Crystal record: Hf3Rh6ZnGa2 (Immm)

Hf3Rh6ZnGa2 was modelled from HfRh2Zn (Fm-3m) by replacing 66.7% of the Zn by Ga in an ordered pattern.

Method
The geometry is from r2SCAN (500 eV cutoff) under symmetry constraints. Values from the hybrid HSE12 and the machine-learned potential PET-MAD-S 1.6 follow a separate relaxation.

Computing times, on virtual CPUs of a shared AMD EPYC server
Method | k-points | One run
r2SCAN | 10×10×10 | 3.2 min on 2 CPUs
HSE12 | 10×10×10 | 3.3 min on 16 CPUs
PET-MAD-S 1.6 | n/a | under 1 s on 1 CPU
One run is the wall time to compute the 12-atom cell from scratch, at fixed geometry with those k-points, plus any analysis of its bands, orbitals and charges, which differs between methods.

A machine-learned potential finds that this structure, once disturbed, distorts and gains at least 12 meV per atom. HSE12 tends to make a metal's bands too wide and its moments too large, so a GGA is often nearer to measurement. HSE12 is a refit of the screened hybrid HSE06, with more exact exchange. The density of states is a broadened average over interpolated bands, and can be 20% or more from the value at the Fermi level itself. The k-mesh alone changes the proportions of a cell here by 5.4%, so axial ratios and single lattice constants are uncertain by about that much.

Structure
data_Hf3Rh6ZnGa2
_symmetry_space_group_name_H-M 'Immm'
_symmetry_Int_Tables_number 71
_cell_length_a 4.458
_cell_length_b 6.135
_cell_length_c 13.372
_cell_angle_alpha 90
_cell_angle_beta 90
_cell_angle_gamma 90
loop_
_atom_site_label
_atom_site_fract_x
_atom_site_fract_y
_atom_site_fract_z
Ga1 0 0.5 0.1667
Zn1 0.5 0 0
Rh1 0 0.249 0.3324
Rh2 0 0.2521 0
Hf1 0 0 0.1651
Hf2 0 0 0.5

Properties
Property | Method and value
Formation energy (eV/atom) | r2SCAN gives −0.931, PET-MAD-S 1.6 gives −0.919
Volume per atom (Å³) | r2SCAN gives 15.24, HSE12 gives 15.16, PET-MAD-S 1.6 gives 15.27
Density of states within 0.4 eV of E_F (states/eV per atom) | r2SCAN gives 0.52, HSE12 gives 0.40

It has no band gap in r2SCAN. It has none in HSE12 either.

Stability
At 0 K, r2SCAN finds no imaginary vibration at the zone centre, though PBEsol in a DFT program finds it unstable against strain.